Relaxed structures: CuAlSSe

In CuAlSSe, one S atom in 10 was replaced by P or As. All runs used one cell of 40 atoms, in which the atoms and the lattice relaxed.

CuAlSSe (Cc), relaxed in r2SCAN+D3(BJ)-ATM:
{"group": "Cc", "cell": {"a": 7.665, "b": 7.666, "c": 6.561, "beta": 125.24}, "sites": [["Al", "4a", 0.4787, 0.1188, 0], ["Cu", "4a", 0.4997, 0.3596, 0.5004], ["S", "4a", 0.3632, 0.1201, 0.2497], ["Se", "4a", 0.3599, 0.3759, 0.7503]]}

P substituting for S in CuAlSSe (Cc), 1 in 10, relaxed in r2SCAN:
40
Lattice="-7.6844 3.8525 5.386 -3.8268 -7.7257 5.3921 3.8843 7.7105 5.3502" pbc="T T T"
Cu -1.918 -1.089 2.681
S -1.829 -2.936 4.035
Se -1.775 0.957 4.009
Se 2.066 4.813 4.013
Cu -3.802 -6.673 5.373
Al -3.666 -2.979 5.378
Al 0.193 0.918 5.376
Cu -3.795 1.079 5.398
Al -3.634 4.739 5.395
Cu 0.024 4.928 5.355
S -3.739 -4.813 6.725
Se -3.697 -0.993 6.703
S -7.576 -0.922 6.73
Se -7.579 2.893 6.74
P -3.674 2.87 6.72
Se 0.162 2.901 6.714
Se -3.723 6.767 6.709
S 0.1 6.783 6.707
Al -1.745 6.794 8.043
Al -5.574 -4.77 8.079
Cu -5.715 -1.048 8.068
Al -1.725 -0.935 8.062
Cu -1.885 2.744 8.053
Al -5.537 2.94 8.05
Cu -5.739 6.616 8.067
Se -9.46 -2.896 9.416
S -5.639 -2.912 9.384
S -1.8 0.893 9.427
Se -5.65 0.961 9.434
S -5.664 4.779 9.429
Se -1.777 4.802 9.388
S -1.783 8.635 9.403
Cu -3.798 4.933 10.748
Al -3.632 8.636 10.743
Al -3.662 0.901 10.751
Cu -7.669 1.076 10.78
S -7.568 2.931 12.114
Se -3.678 2.883 12.091
Al -5.528 6.785 13.425
Cu -5.712 2.76 13.451

P substituting for S in CuAlSSe (Cc), 1 in 10, relaxed in PBEsol:
40
Lattice="-7.6263 3.8159 5.377 -3.8055 -7.6669 5.3826 3.8621 7.6522 5.3408" pbc="T T T"
Cu -1.912 -1.085 2.676
S -1.799 -2.891 4.027
Se -1.781 0.929 4.001
Se 2.031 4.759 4.008
Cu 0.025 4.892 5.347
Cu -3.777 -6.618 5.37
Al -3.64 -2.954 5.37
Al 0.194 0.913 5.367
Cu -3.775 1.051 5.363
Al -3.6 4.688 5.388
S -3.696 -4.796 6.713
Se -3.693 -0.961 6.694
S -7.5 -0.94 6.716
P -3.615 2.812 6.707
Se -7.542 2.884 6.733
Se 0.14 2.901 6.706
S 0.121 6.709 6.694
Al -1.71 -0.925 8.047
Al -5.485 2.91 8.028
Al -1.732 6.736 8.024
Al -5.535 -4.734 8.063
Cu -5.676 -1.042 8.054
Cu -1.854 2.718 8.061
Cu -5.698 6.559 8.057
Se -9.412 -2.899 9.403
S -5.583 -2.87 9.368
Se -5.632 0.934 9.419
S -1.762 0.905 9.417
Se -1.781 4.746 9.377
S -5.6 4.754 9.409
S -1.75 8.584 9.378
Al -3.634 0.893 10.731
Cu -3.772 4.892 10.728
Al -3.599 8.566 10.722
Cu -7.62 1.063 10.763
Se -7.525 -0.943 12.078
S -7.491 2.883 12.092
Se -3.672 2.88 12.071
Cu -5.67 2.736 13.427
Al -5.48 6.727 13.4

P substituting for S in CuAlSSe (Cc), 1 in 10, relaxed in r2SCAN+D3(BJ)-ATM:
40
Lattice="-7.6532 3.8373 5.3677 -3.8115 -7.6947 5.3732 3.8678 7.6799 5.3311" pbc="T T T"
Cu -1.911 -1.087 2.671
S -1.82 -2.922 4.02
Se -1.771 0.949 3.994
Se 2.054 4.791 3.999
Cu 0.024 4.91 5.337
Cu -3.787 -6.644 5.353
Al -3.652 -2.968 5.358
Al 0.191 0.915 5.357
Cu -3.78 1.072 5.377
Al -3.618 4.722 5.379
S -3.723 -4.796 6.701
Se -3.685 -0.987 6.678
S -7.542 -0.919 6.707
Se -7.551 2.885 6.716
P -3.657 2.857 6.697
Se 0.159 2.893 6.691
S 0.1 6.755 6.683
Cu -5.691 -1.043 8.039
Al -1.718 -0.932 8.033
Cu -1.873 2.73 8.028
Al -5.515 2.929 8.022
Cu -5.718 6.589 8.039
Al -1.739 6.767 8.015
Al -5.552 -4.751 8.052
Se -9.423 -2.887 9.384
S -5.614 -2.897 9.352
S -1.791 0.891 9.394
Se -5.632 0.956 9.4
S -5.639 4.762 9.396
Se -1.775 4.78 9.354
S -1.774 8.603 9.37
Al -3.649 0.898 10.714
Cu -7.64 1.075 10.742
Cu -3.783 4.915 10.71
Al -3.618 8.602 10.705
Se -3.666 2.876 12.049
Se -7.523 -0.95 12.059
S -7.535 2.919 12.072
Cu -5.689 2.748 13.403
Al -5.505 6.758 13.379

As substituting for S in CuAlSSe (Cc), 1 in 10, relaxed in r2SCAN:
40
Lattice="-7.6966 3.8551 5.3966 -3.8327 -7.7438 5.4123 3.8896 7.7196 5.3569" pbc="T T T"
Cu -1.932 -1.096 2.685
S -1.836 -2.939 4.047
Se -1.757 0.959 3.998
Se 2.069 4.817 4.019
Cu -3.79 0.974 5.322
Cu -3.8 -6.692 5.398
Al -3.672 -2.993 5.395
Al 0.189 0.923 5.4
Al -3.64 4.784 5.368
Cu 0.021 4.943 5.354
S -3.745 -4.827 6.743
Se -3.7 -1.012 6.726
S -7.587 -0.922 6.745
As -3.649 2.843 6.733
Se 0.171 2.917 6.721
S 0.089 6.79 6.72
Se -7.599 2.89 6.757
Al -5.582 -4.776 8.095
Cu -5.726 -1.041 8.081
Al -1.728 -0.95 8.086
Al -5.585 2.937 8.104
Cu -5.756 6.618 8.085
Al -1.76 6.796 8.051
Cu -1.786 2.73 8.157
Se -9.48 -2.895 9.429
S -5.641 -2.91 9.391
Se -1.786 4.813 9.419
S -1.801 8.645 9.405
S -1.804 0.863 9.474
Se -5.671 0.951 9.474
S -5.681 4.788 9.461
Al -3.677 0.892 10.787
Cu -7.694 1.078 10.816
Cu -3.812 4.933 10.779
Al -3.643 8.642 10.762
Se -7.572 -0.961 12.134
S -7.586 2.937 12.145
Se -3.685 2.88 12.12
Al -5.536 6.798 13.447
Cu -5.723 2.76 13.476

As substituting for S in CuAlSSe (Cc), 1 in 10, relaxed in PBEsol:
40
Lattice="-7.6397 3.8209 5.3866 -3.8095 -7.6868 5.4033 3.8651 7.6615 5.3455" pbc="T T T"
Cu -1.927 -1.094 2.68
S -1.807 -2.896 4.039
Se -1.76 0.932 3.987
Se 2.033 4.761 4.012
Cu -3.768 0.944 5.291
Cu 0.02 4.91 5.343
Cu -3.772 -6.64 5.395
Al -3.647 -2.972 5.385
Al 0.191 0.918 5.39
Al -3.608 4.738 5.36
S -3.702 -4.812 6.732
Se -3.696 -0.983 6.715
S -7.51 -0.939 6.731
As -3.59 2.787 6.718
Se -7.564 2.883 6.75
Se 0.151 2.919 6.71
S 0.107 6.718 6.705
Al -1.748 6.74 8.031
Al -5.543 -4.739 8.08
Cu -5.687 -1.033 8.068
Al -1.713 -0.943 8.071
Al -5.534 2.91 8.081
Cu -5.718 6.563 8.073
Cu -1.752 2.701 8.16
Se -9.433 -2.899 9.415
S -5.585 -2.868 9.374
S -5.619 4.766 9.439
Se -1.795 4.756 9.405
S -1.77 8.597 9.378
Se -5.655 0.925 9.459
S -1.767 0.87 9.463
Al -3.611 8.575 10.74
Al -3.651 0.884 10.766
Cu -7.647 1.066 10.798
Cu -3.788 4.894 10.758
Se -7.549 -0.943 12.111
S -7.51 2.89 12.121
Se -3.681 2.878 12.098
Al -5.488 6.741 13.42
Cu -5.683 2.735 13.451

As substituting for S in CuAlSSe (Cc), 1 in 10, relaxed in r2SCAN+D3(BJ)-ATM:
40
Lattice="-7.665 3.8386 5.3775 -3.8173 -7.7126 5.3939 3.874 7.6877 5.3377" pbc="T T T"
Cu -1.925 -1.093 2.677
S -1.827 -2.925 4.033
Se -1.751 0.953 3.983
Se 2.057 4.794 4.005
Cu -3.775 0.966 5.3
Al -3.624 4.764 5.349
Cu 0.022 4.924 5.335
Cu -3.784 -6.665 5.38
Al -3.658 -2.982 5.376
Al 0.189 0.92 5.381
S -3.728 -4.81 6.719
Se -3.688 -1.006 6.702
S -7.553 -0.921 6.722
As -3.63 2.827 6.709
Se -7.571 2.881 6.734
Se 0.169 2.909 6.697
S 0.09 6.76 6.696
Al -1.753 6.767 8.022
Al -5.559 -4.756 8.067
Cu -5.702 -1.036 8.053
Al -1.721 -0.947 8.058
Cu -1.774 2.715 8.132
Al -5.561 2.924 8.075
Cu -5.734 6.589 8.057
Se -9.443 -2.887 9.396
S -5.616 -2.896 9.359
Se -5.652 0.944 9.442
S -1.794 0.859 9.442
S -5.655 4.769 9.428
Se -1.782 4.79 9.386
S -1.792 8.611 9.371
Al -3.662 0.888 10.749
Cu -3.796 4.913 10.742
Al -3.628 8.606 10.724
Cu -7.665 1.074 10.779
Se -7.546 -0.956 12.092
S -7.552 2.923 12.103
Se -3.673 2.87 12.078
Cu -5.699 2.746 13.429
Al -5.511 6.768 13.4
